Relaxed structures from a DFT study of Mg on Sc's site in Sc2O3 (Ia-3)

They can include metastable forms and reference structures, such as a clean host or a free molecule. Learned potentials proposed many of the starting structures, and made any amorphous part.

A periodic cell (MgO48Sc31, charge -1), relaxed in r2SCAN:
80
Lattice="0 0 -9.8336 0 9.8336 0 9.8336 0 0" pbc="T T T"
Sc 7.408 2.083 -9.831
Sc 7.394 7.041 -9.826
O 3.524 1.29 -8.896
O 6.311 3.621 -8.899
O 1.393 6.202 -8.903
O 8.434 8.54 -8.892
O 8.891 1.396 -8.543
O 0.938 3.526 -8.547
O 5.857 6.31 -8.547
O 3.985 8.441 -8.548
O 6.201 0.932 -8.443
O 3.628 3.976 -8.441
O 8.545 5.846 -8.443
O 1.292 8.89 -8.439
Sc 0.003 7.407 -7.752
Sc 4.917 2.453 -7.73
Sc 2.103 4.917 -7.382
Sc 7.026 4.912 -7.385
Sc 2.788 9.824 -7.395
Sc 7.749 9.828 -7.411
Sc 9.821 2.441 -7.045
Sc 4.92 7.382 -7.03
O 1.286 0.941 -6.309
O 8.542 3.975 -6.312
O 3.628 5.856 -6.315
O 6.209 8.896 -6.315
O 3.976 1.395 -6.205
O 5.854 3.521 -6.205
O 0.935 6.312 -6.213
O 8.9 8.44 -6.204
O 1.394 3.629 -5.859
O 6.312 6.203 -5.859
O 3.522 8.544 -5.862
O 8.44 1.287 -5.849
Sc 4.916 0 -4.92
Sc 2.452 2.104 -4.917
Sc 7.382 2.806 -4.914
Sc 4.916 4.917 -4.92
Sc 9.832 4.917 -4.919
Sc 2.449 7.026 -4.925
Sc 7.379 7.729 -4.921
Sc -0.001 9.832 -4.917
O 6.31 1.288 -3.977
O 3.521 3.631 -3.98
O 8.436 6.204 -3.981
O 1.393 8.544 -3.989
O 0.931 1.394 -3.633
O 8.896 3.521 -3.626
O 3.977 6.311 -3.633
O 5.854 8.438 -3.633
O 3.623 0.937 -3.523
O 6.202 3.977 -3.523
O 1.288 5.859 -3.526
O 8.543 8.893 -3.528
Sc 4.913 2.45 -2.809
Sc 0.008 7.394 -2.794
Sc 2.803 4.921 -2.454
Sc 7.729 4.916 -2.456
Sc 2.081 0.006 -2.429
Sc 7.043 0.009 -2.443
Sc 9.826 2.426 -2.087
Sc 4.915 7.38 -2.107
O 8.539 0.945 -1.401
O 1.285 3.987 -1.395
O 6.202 5.856 -1.398
O 3.63 8.902 -1.397
O 5.846 1.391 -1.29
O 3.974 3.524 -1.293
O 8.893 6.308 -1.291
O 0.944 8.435 -1.297
O 1.395 1.292 -0.946
O 8.438 3.632 -0.936
O 3.52 6.21 -0.939
O 6.307 8.544 -0.943
Mg 0.001 0.001 -0.001
Sc 4.915 -0.001 -0.002
Sc 2.437 2.791 -0.013
Sc 4.917 4.917 -0.002
Sc 9.831 4.916 -0.002
Sc 2.425 7.749 -0.007

A periodic cell (MgO48Sc31, charge +1), relaxed in r2SCAN:
80
Lattice="0 0 -9.8336 0 9.8336 0 9.8336 0 0" pbc="T T T"
Sc 7.368 7.068 -9.824
Sc 2.685 7.573 -9.778
O 1.194 8.905 -8.957
O 3.527 1.295 -8.909
O 6.316 3.629 -8.899
O 1.425 6.205 -8.854
O 8.388 8.576 -8.862
O 5.835 6.316 -8.551
O 8.821 1.46 -8.535
O 0.939 3.526 -8.547
O 3.637 3.989 -8.451
O 3.979 8.45 -8.492
O 6.181 0.94 -8.45
O 8.546 5.87 -8.441
Sc 9.774 7.361 -7.788
Sc 4.925 2.478 -7.739
Sc 7.722 0.017 -7.386
Sc 2.883 0.068 -7.368
Sc 2.116 4.907 -7.365
Sc 7.022 4.912 -7.38
Sc 9.813 2.441 -7.051
Sc 4.927 7.359 -6.994
O 1.278 0.829 -6.398
O 8.541 3.966 -6.332
O 3.62 5.867 -6.294
O 6.202 8.897 -6.306
O 3.97 1.377 -6.224
O 5.856 3.517 -6.211
O 0.929 6.333 -6.211
O 8.931 8.438 -6.212
O 1.388 3.592 -5.869
O 6.324 6.2 -5.855
O 8.477 1.272 -5.812
O 3.485 8.563 -5.837
Sc 0.005 4.893 -4.953
Sc 2.452 2.103 -4.924
Sc 7.385 2.798 -4.92
Sc 4.919 4.909 -4.927
Sc 2.446 7.034 -4.89
Sc 7.381 7.737 -4.946
Sc 0.01 9.819 -4.888
Sc 4.926 9.817 -4.902
O 6.303 1.282 -3.989
O 3.524 3.606 -4.007
O 8.448 6.205 -3.989
O 0.958 1.401 -3.661
O 1.401 8.518 -3.724
O 8.891 3.53 -3.644
O 3.97 6.294 -3.643
O 5.861 8.43 -3.65
O 3.626 0.935 -3.506
O 6.209 3.979 -3.525
O 1.272 5.826 -3.543
O 8.549 8.865 -3.52
Sc 9.755 7.284 -2.856
Sc 4.927 2.459 -2.819
Sc 7.035 0.013 -2.463
Sc 2.808 4.879 -2.489
Sc 7.722 4.903 -2.457
Sc 2.16 0.086 -2.386
Sc 4.949 7.357 -2.151
Sc 9.829 2.471 -2.125
O 8.51 0.998 -1.448
O 1.286 4.013 -1.395
O 6.231 5.862 -1.401
O 3.623 8.832 -1.38
O 5.828 1.386 -1.297
O 3.972 3.5 -1.306
O 8.929 6.352 -1.282
O 1.36 1.332 -0.966
O 3.572 6.139 -0.985
O 6.304 8.551 -0.962
O 8.441 3.662 -0.94
O 0.971 8.521 -0.618
Sc 4.935 0.013 -0.015
Mg 9.635 0.228 -0.013
Sc 7.362 2.127 -0.02
Sc 2.435 2.806 -0.015
Sc 0.017 4.91 0
Sc 4.951 4.878 -0.023

A periodic cell (MgO48Sc31, charge -1), relaxed in r2SCAN:
80
Lattice="0 0 -9.8336 0 9.8336 0 9.8336 0 0" pbc="T T T"
Sc 4.885 0.003 -9.804
Sc 2.469 2.795 -9.825
Sc 0.001 4.917 -9.832
Sc 4.915 4.92 -9.83
Sc 7.371 7.026 -9.832
Sc 2.466 7.749 -9.804
Sc 0.025 9.829 -9.811
O 3.531 1.306 -8.919
O 6.306 3.624 -8.899
O 1.399 6.201 -8.899
O 8.435 8.547 -8.897
O 8.895 1.395 -8.546
O 0.937 3.521 -8.547
O 5.858 6.308 -8.544
O 3.985 8.437 -8.546
O 6.21 0.935 -8.44
O 3.626 3.987 -8.441
O 8.548 5.857 -8.441
O 1.29 8.892 -8.438
Sc 4.891 2.43 -7.725
Sc 0.021 7.395 -7.733
Sc 7.727 0 -7.378
Sc 2.104 4.916 -7.378
Sc 7.022 4.916 -7.378
Mg 2.776 9.831 -7.375
Sc 0.02 2.439 -7.024
Sc 4.89 7.403 -7.027
O 1.289 0.943 -6.315
O 8.547 3.977 -6.311
O 3.625 5.845 -6.316
O 6.21 8.898 -6.318
O 3.984 1.398 -6.206
O 5.856 3.526 -6.21
O 0.937 6.313 -6.209
O 8.893 8.439 -6.21
O 8.436 1.287 -5.858
O 1.397 3.633 -5.855
O 6.308 6.208 -5.857
O 3.532 8.53 -5.837
Sc 4.887 9.832 -4.951
Sc 0.025 0.003 -4.942
Sc 2.465 2.087 -4.949
Sc 7.37 2.807 -4.924
Sc 0.002 4.918 -4.921
Sc 4.914 4.916 -4.926
Sc 2.47 7.039 -4.932
Sc 7.37 7.731 -4.919
O 6.307 1.289 -3.98
O 3.521 3.626 -3.983
O 8.436 6.206 -3.982
O 1.392 8.542 -3.976
O 0.935 1.391 -3.63
O 8.893 3.522 -3.63
O 3.98 6.308 -3.628
O 5.853 8.441 -3.632
O 3.623 0.937 -3.524
O 6.205 3.979 -3.524
O 1.286 5.857 -3.524
O 8.543 8.898 -3.529
Sc 4.914 2.45 -2.814
Sc 9.832 7.382 -2.813
Sc 2.102 0.001 -2.462
Sc 7.019 0 -2.46
Sc 2.806 4.917 -2.461
Sc 7.726 4.918 -2.461
Sc 9.832 2.452 -2.109
Sc 4.913 7.384 -2.107
O 8.544 0.937 -1.393
O 1.285 3.977 -1.399
O 6.204 5.855 -1.397
O 3.621 8.898 -1.397
O 5.853 1.394 -1.29
O 3.979 3.528 -1.293
O 8.894 6.311 -1.291
O 0.935 8.442 -1.292
O 1.39 1.289 -0.945
O 8.437 3.628 -0.942
O 3.52 6.21 -0.939
O 6.308 8.543 -0.94
Sc 7.37 2.103 -0.002

A periodic cell (MgO48Sc31, charge +1), relaxed in r2SCAN:
80
Lattice="0 0 -9.8336 0 9.8336 0 9.8336 0 0" pbc="T T T"
Sc 4.905 0.01 -9.828
Sc 4.94 4.908 -9.829
Sc 7.38 7.04 -9.826
O 3.548 1.305 -8.928
O 6.303 3.628 -8.894
O 8.487 8.551 -8.888
O 1.387 6.337 -8.843
O 8.843 1.438 -8.579
O 0.932 3.566 -8.57
O 3.915 8.433 -8.554
O 3.622 3.996 -8.45
O 5.855 6.32 -8.547
O 6.198 0.933 -8.435
O 8.546 5.854 -8.423
O 1.109 9.327 -7.944
Sc 4.891 2.448 -7.726
Sc 9.774 7.335 -7.651
Mg 3.025 0.001 -7.376
Sc 7.721 0 -7.376
Sc 2.108 4.916 -7.377
Sc 7.006 4.916 -7.376
Sc 9.773 2.499 -7.1
Sc 4.89 7.385 -7.024
O 1.108 0.503 -6.806
O 8.545 3.978 -6.327
O 3.621 5.835 -6.303
O 6.198 8.9 -6.318
O 3.916 1.401 -6.195
O 5.854 3.513 -6.204
O 0.932 6.266 -6.183
O 8.841 8.396 -6.173
O 8.488 1.284 -5.864
O 1.387 3.497 -5.909
O 6.304 6.204 -5.858
O 3.549 8.529 -5.823
Sc 2.559 2.164 -4.86
Sc 7.378 2.793 -4.924
Sc 0.011 4.89 -4.901
Sc 4.94 4.926 -4.923
Sc 2.481 7.033 -4.918
Sc 7.352 7.699 -4.904
Sc 4.906 9.823 -4.924
Sc 9.793 9.758 -4.892
O 6.327 1.283 -3.982
O 3.538 3.639 -3.971
O 8.464 6.196 -3.971
O 1.39 8.529 -3.938
O 0.963 1.377 -3.749
O 8.898 3.51 -3.639
O 3.992 6.304 -3.628
O 5.866 8.445 -3.628
O 3.652 0.957 -3.488
O 6.22 3.976 -3.525
O 1.298 5.842 -3.514
O 8.557 8.88 -3.508
Sc 4.954 2.458 -2.789
Sc 0.019 7.357 -2.776
Sc 2.125 0 -2.461
Sc 7.023 -0.001 -2.459
Sc 2.821 4.916 -2.459
Sc 7.73 4.918 -2.459
Sc 0.019 2.477 -2.142
Sc 4.954 7.375 -2.13
O 8.558 0.952 -1.411
O 1.297 3.992 -1.404
O 6.219 5.857 -1.392
O 3.651 8.877 -1.43
O 5.866 1.388 -1.29
O 3.991 3.529 -1.29
O 8.899 6.322 -1.279
O 0.963 8.455 -1.168
O 1.389 1.302 -0.982
O 8.464 3.637 -0.948
O 3.537 6.196 -0.947
O 6.327 8.548 -0.935
Sc 2.561 7.671 -0.056
Sc 9.792 0.075 -0.025
Sc 7.352 2.134 -0.015
Sc 2.479 2.799 -0.002
Sc 0.011 4.943 -0.016

A periodic cell (MgO48Sc31, charge +3), relaxed in r2SCAN:
80
Lattice="0 0 -9.8336 0 9.8336 0 9.8336 0 0" pbc="T T T"
Sc 2.472 7.741 -9.798
O 3.559 1.345 -8.982
O 6.324 3.644 -8.925
O 1.404 6.229 -8.87
O 8.426 8.562 -8.872
O 8.873 1.414 -8.563
O 0.939 3.557 -8.585
O 5.868 6.321 -8.582
O 3.996 8.472 -8.529
O 6.22 0.957 -8.43
O 3.632 4.027 -8.45
O 8.557 5.873 -8.445
O 1.276 8.972 -8.433
Sc 4.907 2.484 -7.763
Sc 0.01 7.402 -7.704
Mg 2.897 0.055 -7.636
Sc 7.73 0.007 -7.367
Sc 2.118 4.924 -7.392
Sc 7.017 4.939 -7.416
Sc 9.699 2.626 -7.121
Sc 4.957 7.347 -7.145
O 8.511 4.019 -6.334
O 3.605 6.009 -6.316
O 6.113 8.899 -6.33
O 3.991 1.471 -6.23
O 5.854 3.538 -6.225
O 0.912 6.254 -6.187
O 8.852 8.424 -6.178
O 8.634 1.296 -5.879
O 1.356 3.455 -5.93
O 6.305 6.205 -5.895
O 1.924 9.815 -5.889
O 3.045 8.87 -5.735
Sc 4.938 0.102 -4.927
Sc 2.534 2.122 -4.878
Sc 7.374 2.806 -4.927
Sc 4.914 4.948 -4.939
Sc 9.816 4.89 -4.9
Sc 2.369 6.983 -4.865
Sc 7.339 7.69 -4.911
Sc 9.814 9.725 -4.815
O 6.335 1.289 -4.026
O 3.518 3.65 -4.005
O 8.425 6.181 -3.982
O 1.36 8.461 -3.817
O 0.954 1.369 -3.676
O 5.809 8.464 -3.669
O 8.871 3.503 -3.647
O 6.2 3.981 -3.56
O 3.947 6.324 -3.645
O 3.658 0.961 -3.495
O 1.26 5.807 -3.523
O 8.528 8.853 -3.501
Sc 4.934 2.485 -2.797
Sc 9.802 7.333 -2.752
Sc 7.021 0 -2.462
Sc 2.81 4.925 -2.452
Sc 7.696 4.91 -2.461
Sc 2.134 0 -2.429
Sc 0.004 2.462 -2.147
Sc 4.902 7.392 -2.126
O 8.556 0.942 -1.428
O 1.284 3.984 -1.425
O 6.19 5.873 -1.422
O 3.63 8.899 -1.385
O 5.875 1.404 -1.315
O 3.985 3.545 -1.311
O 8.87 6.299 -1.276
O 0.925 8.423 -1.233
O 1.395 1.299 -0.96
O 8.446 3.632 -0.957
O 6.321 8.556 -0.97
O 3.509 6.222 -0.942
Sc 4.935 0.017 -0.019
Sc 9.827 0.015 -0.004
Sc 7.377 2.121 -0.038
Sc 2.466 2.829 -0.03
Sc 0.01 4.943 -0.021
Sc 4.915 4.928 -0.039
Sc 7.382 7.048 -0.022

A periodic cell (MgO48Sc31, atomic moments summing to 0.9 μB), relaxed in r2SCAN:
80
Lattice="0 0 -9.8336 0 9.8336 0 9.8336 0 0" pbc="T T T"
Sc 0.021 0 -9.823
Sc 4.891 0.009 -9.823
Sc 2.457 2.793 -9.832
Sc 2.452 7.731 -9.832
O 3.517 1.292 -8.907
O 6.303 3.629 -8.899
O 1.391 6.197 -8.903
O 8.437 8.55 -8.906
O 8.892 1.396 -8.551
O 0.931 3.52 -8.553
O 5.845 6.32 -8.551
O 3.974 8.42 -8.554
O 6.203 0.938 -8.444
O 3.622 3.978 -8.441
O 8.536 5.857 -8.442
O 1.293 8.885 -8.439
Sc 4.893 2.432 -7.728
Sc 0.012 7.386 -7.733
Mg 2.759 0.006 -7.376
Sc 7.721 0.003 -7.385
Sc 2.099 4.91 -7.383
Sc 7.019 4.912 -7.378
Sc 0.013 2.442 -7.031
Sc 4.895 7.395 -7.024
O 1.287 0.947 -6.321
O 8.538 3.976 -6.318
O 3.622 5.851 -6.325
O 6.206 8.892 -6.323
O 3.981 1.406 -6.205
O 5.845 3.518 -6.208
O 0.934 6.313 -6.214
O 8.891 8.437 -6.216
O 8.433 1.284 -5.864
O 1.392 3.634 -5.862
O 6.305 6.199 -5.862
O 3.517 8.539 -5.856
Sc 0.021 0.003 -4.942
Sc 2.455 2.094 -4.943
Sc 7.366 2.799 -4.921
Sc 4.906 4.911 -4.92
Sc 9.83 4.915 -4.921
Sc 2.46 7.035 -4.931
Sc 7.37 7.727 -4.92
Sc 4.891 9.831 -4.947
O 6.303 1.285 -3.986
O 3.514 3.625 -3.985
O 8.43 6.203 -3.987
O 1.393 8.543 -3.984
O 0.932 1.391 -3.634
O 8.888 3.518 -3.637
O 3.975 6.308 -3.635
O 5.851 8.438 -3.636
O 3.623 0.934 -3.531
O 6.198 3.975 -3.528
O 1.279 5.856 -3.528
O 8.543 8.895 -3.534
Sc 4.907 2.45 -2.815
Sc 9.827 7.378 -2.816
Sc 2.104 -0.001 -2.469
Sc 7.022 -0.001 -2.466
Sc 2.797 4.913 -2.468
Sc 7.718 4.915 -2.466
Sc 9.83 2.451 -2.116
Sc 4.91 7.381 -2.116
O 8.544 0.934 -1.398
O 1.28 3.975 -1.402
O 6.198 5.855 -1.401
O 3.623 8.896 -1.399
O 5.851 1.394 -1.294
O 3.971 3.522 -1.293
O 8.887 6.31 -1.295
O 0.933 8.44 -1.297
O 1.394 1.284 -0.949
O 8.431 3.628 -0.948
O 3.515 6.205 -0.945
O 6.306 8.544 -0.94
Sc 7.373 2.105 -0.01
Sc 4.908 4.912 -0.011
Sc 9.827 4.91 -0.009
Sc 7.371 7.028 -0.011

A periodic cell (MgO48Sc31, charge +2, atomic moments summing to 0.9 μB), relaxed in r2SCAN:
80
Lattice="0 0 -9.8336 0 9.8336 0 9.8336 0 0" pbc="T T T"
Sc 2.482 7.749 -9.796
O 3.596 1.374 -9.024
O 6.318 3.651 -8.926
O 1.393 6.257 -8.857
O 8.444 8.564 -8.872
O 8.88 1.418 -8.558
O 0.941 3.566 -8.579
O 5.869 6.325 -8.579
O 4.004 8.483 -8.522
O 6.224 0.957 -8.439
O 3.632 4.037 -8.446
O 8.553 5.876 -8.439
O 1.286 9.036 -8.363
Sc 4.915 2.487 -7.762
Mg 2.98 0.117 -7.665
Sc 9.828 7.393 -7.697
Sc 7.73 0.006 -7.378
Sc 2.111 4.934 -7.394
Sc 7.01 4.934 -7.414
Sc 9.694 2.626 -7.12
Sc 4.965 7.343 -7.141
O 3.923 1.414 -6.265
O 8.509 4.013 -6.329
O 3.603 6.008 -6.309
O 6.103 8.898 -6.323
O 5.852 3.539 -6.222
O 0.901 6.246 -6.178
O 8.83 8.417 -6.171
O 1.875 9.645 -6.009
O 8.629 1.287 -5.877
O 1.357 3.46 -5.932
O 6.299 6.207 -5.894
O 2.988 8.817 -5.794
Sc 4.956 0.117 -4.93
Sc 2.547 2.142 -4.874
Sc 7.378 2.815 -4.934
Sc 4.924 4.947 -4.938
Sc 9.802 4.891 -4.893
Sc 7.32 7.694 -4.908
Sc 2.35 6.94 -4.835
Sc 9.781 9.704 -4.802
O 6.333 1.297 -4.036
O 3.524 3.651 -4.003
O 8.425 6.184 -3.972
O 1.358 8.451 -3.824
O 0.969 1.348 -3.723
O 5.8 8.479 -3.662
O 8.874 3.497 -3.648
O 6.203 3.985 -3.558
O 3.947 6.319 -3.634
O 3.661 0.959 -3.516
O 1.254 5.789 -3.513
O 8.517 8.847 -3.492
Sc 4.937 2.491 -2.802
Sc 9.809 7.335 -2.743
Sc 7.016 0.004 -2.455
Sc 7.707 4.906 -2.453
Sc 2.816 4.93 -2.435
Sc 2.124 9.825 -2.425
Sc 0.009 2.462 -2.137
Sc 4.905 7.396 -2.116
O 8.555 0.943 -1.419
O 1.291 3.994 -1.414
O 6.199 5.875 -1.415
O 3.637 8.907 -1.377
O 5.881 1.413 -1.324
O 3.991 3.555 -1.316
O 8.871 6.296 -1.274
O 0.936 8.436 -1.203
O 1.39 1.311 -0.981
O 8.465 3.628 -0.955
O 6.328 8.557 -0.967
O 3.513 6.232 -0.929
Sc 4.953 0.029 -0.025
Sc 9.829 0.035 -0.006
Sc 7.378 2.126 -0.026
Sc 2.466 2.839 -0.034
Sc 0.009 4.944 -0.019
Sc 4.921 4.929 -0.033
Sc 7.393 7.049 -0.017

A periodic cell (MgO48Sc31, charge +2, atomic moments summing to 0.9 μB), relaxed in r2SCAN:
80
Lattice="0 0 -9.8336 0 9.8336 0 9.8336 0 0" pbc="T T T"
Sc 0.005 9.831 -9.806
O 6.32 3.676 -8.886
O 1.412 6.196 -8.918
O 8.421 8.557 -8.91
O 3.551 0.5 -8.647
O 8.904 1.403 -8.555
O 0.903 3.548 -8.571
O 5.742 6.414 -8.579
O 6.22 0.968 -8.512
O 3.606 3.733 -8.452
O 8.503 5.87 -8.465
O 3.945 8.905 -8.538
O 1.266 8.833 -8.421
Sc 5.013 2.445 -7.686
Sc 9.82 7.372 -7.728
Sc 7.73 0.006 -7.39
Sc 2.108 4.894 -7.391
Sc 7.018 4.949 -7.387
Mg 2.508 9.675 -7.114
Sc 9.812 2.482 -7.034
Sc 4.95 7.383 -6.962
O 3.635 5.844 -6.363
O 1.243 0.991 -6.273
O 8.513 4.008 -6.324
O 6.201 8.918 -6.329
O 3.936 1.428 -6.223
O 5.841 3.508 -6.21
O 0.942 6.298 -6.23
O 8.896 8.457 -6.217
O 8.426 1.304 -5.868
O 1.371 3.646 -5.875
O 6.28 6.233 -5.876
O 3.524 8.521 -5.863
Sc 9.82 0.017 -4.915
Sc 2.397 2.141 -4.903
Sc 7.386 2.821 -4.918
Sc 4.889 4.921 -4.926
Sc 9.822 4.935 -4.933
Sc 2.432 7.015 -4.937
Sc 7.393 7.739 -4.932
Sc 4.904 9.812 -4.924
O 6.297 1.301 -4.024
O 3.506 3.648 -3.997
O 8.43 6.217 -3.993
O 1.398 8.554 -3.996
O 5.863 8.448 -3.658
O 3.628 0.956 -3.555
O 0.94 1.39 -3.597
O 8.895 3.527 -3.64
O 6.196 4 -3.554
O 3.968 6.315 -3.649
O 1.279 5.862 -3.531
O 8.558 8.898 -3.545
Sc 4.907 2.489 -2.857
Sc 9.83 7.378 -2.826
Sc 2.129 0 -2.481
Sc 7.084 0.035 -2.548
Sc 2.804 4.946 -2.474
Sc 7.716 4.931 -2.475
Sc 9.819 2.466 -2.127
Sc 4.925 7.356 -2.141
O 8.577 0.955 -1.401
O 1.277 3.995 -1.405
O 6.187 5.835 -1.382
O 3.675 8.894 -1.4
O 5.908 1.458 -1.346
O 3.952 3.517 -1.303
O 8.879 6.334 -1.303
O 0.957 8.446 -1.3
O 8.447 3.657 -0.962
O 6.382 8.549 -1.033
O 1.468 1.276 -0.89
O 3.511 6.223 -0.93
Sc 5.131 0.014 -0.204
Sc 2.349 2.894 -0.09
Sc 7.427 2.159 -0.011
Sc 4.893 4.91 -0.011
Sc 9.81 4.956 -0.011
Sc 7.374 7.035 -0.018
Sc 2.392 7.762 -0.037

A periodic cell (MgO96Sc63, charge -1), relaxed in r2SCAN:
160
Lattice="-9.8336 -9.8336 0 -9.8336 0 -9.8336 0 -9.8336 -9.8336" pbc="T T T"
O -11.233 -11.119 -18.729
O -13.813 -13.353 -18.377
O -16.04 -15.672 -18.271
Sc -12.644 -14.753 -17.213
Sc -11.94 -9.833 -17.209
Sc -14.749 -12.291 -16.854
Sc -9.814 -7.393 -16.855
O -16.039 -13.808 -16.143
O -13.464 -10.769 -16.143
O -8.546 -8.891 -16.145
O -15.679 -18.269 -16.033
O -13.805 -16.136 -16.037
O -10.778 -11.228 -16.039
O -18.267 -16.03 -15.69
O -13.355 -13.458 -15.691
O -11.232 -8.547 -15.689
Sc -14.749 -14.752 -14.751
Sc -17.209 -12.644 -14.75
Sc -9.81 -9.83 -14.771
Sc -7.367 -7.747 -14.782
Sc -9.832 -4.919 -14.752
Sc -12.295 -16.855 -14.75
Sc -12.29 -11.936 -14.748
O -13.353 -18.375 -13.812
O -16.14 -16.038 -13.813
O -11.228 -13.461 -13.814
O -8.443 -11.125 -13.801
O -13.356 -8.547 -13.815
O -10.771 -16.142 -13.462
O -15.689 -13.352 -13.463
O -13.818 -11.226 -13.463
O -8.895 -8.444 -13.457
O -10.769 -6.312 -13.461
O -13.461 -15.687 -13.355
O -18.375 -13.812 -13.355
O -8.55 -13.816 -13.352
O -11.124 -10.774 -13.356
O -6.206 -8.898 -13.353
Sc -14.753 -17.214 -12.65
Sc -9.834 -12.29 -12.645
Sc -16.849 -14.751 -12.292
Sc -11.939 -14.75 -12.292
Sc -12.644 -9.838 -12.287
Sc -7.726 -9.832 -12.296
Sc -2.811 -9.831 -12.298
Sc -11.937 -4.917 -12.292
Sc -9.833 -17.211 -11.94
Sc -14.753 -12.289 -11.934
Sc -4.912 -12.292 -11.943
Sc -9.831 -7.379 -11.942
O -11.123 -18.727 -11.229
O -8.549 -15.687 -11.231
O -13.461 -13.815 -11.229
O -16.039 -10.77 -11.231
O -6.204 -10.773 -11.227
O -11.119 -8.898 -11.226
O -8.541 -5.857 -11.228
O -10.771 -13.357 -11.121
O -18.729 -11.226 -11.127
O -8.896 -11.229 -11.118
O -13.804 -8.437 -11.126
O -3.983 -8.443 -11.123
O -5.854 -6.315 -11.121
O -10.769 -3.521 -11.122
O -11.228 -16.039 -10.771
O -16.139 -13.463 -10.77
O -6.312 -13.458 -10.771
O -13.353 -11.127 -10.773
O -3.522 -11.121 -10.771
O -8.437 -8.546 -10.768
O -11.225 -6.204 -10.773
Sc -7.362 -16.872 -9.824
Sc -9.83 -14.754 -9.834
Sc -14.748 -14.749 -9.833
Sc -12.296 -12.645 -9.833
Sc -17.2 -11.921 -9.801
Sc -7.374 -11.939 -9.834
Sc -14.776 -9.829 -9.801
Sc -9.833 -9.833 -9.832
Sc -4.917 -9.836 -9.836
Sc -12.297 -7.726 -9.834
Sc -2.457 -7.732 -9.838
Sc -7.374 -7.024 -9.835
Sc -14.75 -4.918 -9.832
Sc -9.832 -4.915 -9.832
Sc -12.289 -2.808 -9.83
Sc -9.81 -0.004 -9.813
O -8.441 -13.458 -8.898
O -11.226 -11.123 -8.896
O -16.135 -8.525 -8.915
O -6.312 -8.547 -8.896
O -13.356 -6.203 -8.901
O -3.522 -6.21 -8.895
O -8.435 -3.639 -8.894
O -15.681 -11.23 -8.55
O -8.894 -16.143 -8.545
O -13.807 -13.366 -8.547
O -5.854 -11.227 -8.542
O -10.766 -8.437 -8.546
O -0.944 -8.438 -8.545
O -8.896 -6.316 -8.547
O -11.12 -13.811 -8.436
O -8.542 -10.77 -8.437
O -13.45 -8.893 -8.437
O -3.631 -8.899 -8.441
O -6.205 -5.859 -8.441
O -11.122 -3.979 -8.446
O -8.546 -0.944 -8.439
Sc -9.833 -12.291 -7.727
Sc -14.776 -7.402 -7.72
Sc -4.915 -7.375 -7.731
Sc -9.814 -2.441 -7.729
Sc -7.728 -14.75 -7.378
Mg -16.885 -9.834 -7.374
Sc -11.938 -9.832 -7.375
Sc -7.021 -9.833 -7.374
Sc -7.728 -4.919 -7.373
Sc -2.81 -4.915 -7.372
Sc -9.832 -7.376 -7.023
Sc -4.943 -2.432 -7.031
O -13.449 -10.774 -6.314
O -8.542 -8.897 -6.313
O -11.119 -5.855 -6.315
O -1.287 -5.854 -6.305
O -6.207 -3.994 -6.313
O -8.896 -13.354 -6.205
O -10.766 -11.228 -6.205
O -5.853 -8.438 -6.207
O -3.979 -6.315 -6.207
O -8.894 -3.527 -6.206
O -6.312 -11.12 -5.853
O -11.224 -8.543 -5.854
O -8.44 -6.21 -5.852
O -3.522 -3.631 -5.852
O -6.302 -1.308 -5.835
Sc -14.776 -9.839 -4.951
Sc -12.297 -11.942 -4.919
Sc -9.832 -9.834 -4.918
Sc -4.917 -9.832 -4.915
Sc -7.374 -7.729 -4.915
Sc -2.454 -7.025 -4.919
Sc -9.83 -4.914 -4.917
Sc -4.916 -4.915 -4.918
Sc -7.363 -2.797 -4.928
O -8.439 -11.123 -3.982
O -6.312 -6.208 -3.979
O -1.393 -3.629 -3.977
O -8.896 -8.44 -3.632
O -5.85 -3.529 -3.624
O -3.973 -1.399 -3.626
O -11.119 -10.769 -3.525
O -6.204 -8.895 -3.523
O -3.624 -5.856 -3.522
Sc -9.832 -12.289 -2.809
Sc -4.912 -7.376 -2.807
Sc -7.726 -9.837 -2.454
Sc -7.026 -4.917 -2.458
O -3.624 -3.979 -1.395
O -5.848 -6.304 -1.292
O -8.441 -8.544 -0.95
